Relaxed structures: Fe2CuAl3

In Fe2CuAl3, a fraction x of the Al atoms was replaced by Ga. Every composition used one cell of 12 atoms with 6 of these sites, and the atoms and the lattice relaxed.

Fe2CuAl3 (P4/mmm), spin-polarized, relaxed in PBEsol (GPAW):
{"group": "P4/mmm", "cell": {"a": 2.907, "c": 8.514}, "sites": [["Al", "1d", 0.5, 0.5, 0.5], ["Al", "2h", 0.5, 0.5, 0.1812], ["Cu", "1a", 0, 0, 0], ["Fe", "2g", 0, 0, 0.3324]]}

Fe2CuGa3 (P4/mmm), spin-polarized, relaxed in PBEsol (GPAW):
{"group": "P4/mmm", "cell": {"a": 2.869, "c": 8.938}, "sites": [["Cu", "1a", 0, 0, 0], ["Fe", "2g", 0, 0, 0.3381], ["Ga", "1d", 0.5, 0.5, 0.5], ["Ga", "2h", 0.5, 0.5, 0.181]]}
